Relaxed structures: Fe2Pt3Ni3

Hydrostatic pressure was applied to Fe2Pt3Ni3. The atoms and the lattice relaxed at each pressure.

Fe2Pt3Ni3 (Cmmm), at 5 GPa, spin-polarized, relaxed in PBE (VASP):
{"group": "Cmmm", "cell": {"a": 7.532, "b": 7.556, "c": 3.612}, "sites": [["Fe", "4g", 0.2381, 0.5, 0], ["Ni", "2c", 0, 0.5, 0.5], ["Ni", "4i", 0, 0.2587, 0], ["Pt", "2d", 0, 0, 0.5], ["Pt", "4f", 0.25, 0.25, 0.5]]}

Fe2Pt3Ni3 (Cmmm), at 10 GPa, spin-polarized, relaxed in PBE (VASP):
{"group": "Cmmm", "cell": {"a": 7.484, "b": 7.509, "c": 3.583}, "sites": [["Fe", "4g", 0.2378, 0.5, 0], ["Ni", "2c", 0, 0.5, 0.5], ["Ni", "4i", 0, 0.2587, 0], ["Pt", "2d", 0, 0, 0.5], ["Pt", "4f", 0.25, 0.25, 0.5]]}

Fe2Pt3Ni3 (Cmmm), at 15 GPa, spin-polarized, relaxed in PBE (VASP):
{"group": "Cmmm", "cell": {"a": 7.441, "b": 7.467, "c": 3.557}, "sites": [["Fe", "4g", 0.2377, 0.5, 0], ["Ni", "2c", 0, 0.5, 0.5], ["Ni", "4i", 0, 0.2587, 0], ["Pt", "2d", 0, 0, 0.5], ["Pt", "4f", 0.25, 0.25, 0.5]]}

Fe2Pt3Ni3 (Cmmm), at 20 GPa, spin-polarized, relaxed in PBE (VASP):
{"group": "Cmmm", "cell": {"a": 7.401, "b": 7.428, "c": 3.533}, "sites": [["Fe", "4g", 0.2375, 0.5, 0], ["Ni", "2c", 0, 0.5, 0.5], ["Ni", "4i", 0, 0.2587, 0], ["Pt", "2d", 0, 0, 0.5], ["Pt", "4f", 0.25, 0.25, 0.5]]}
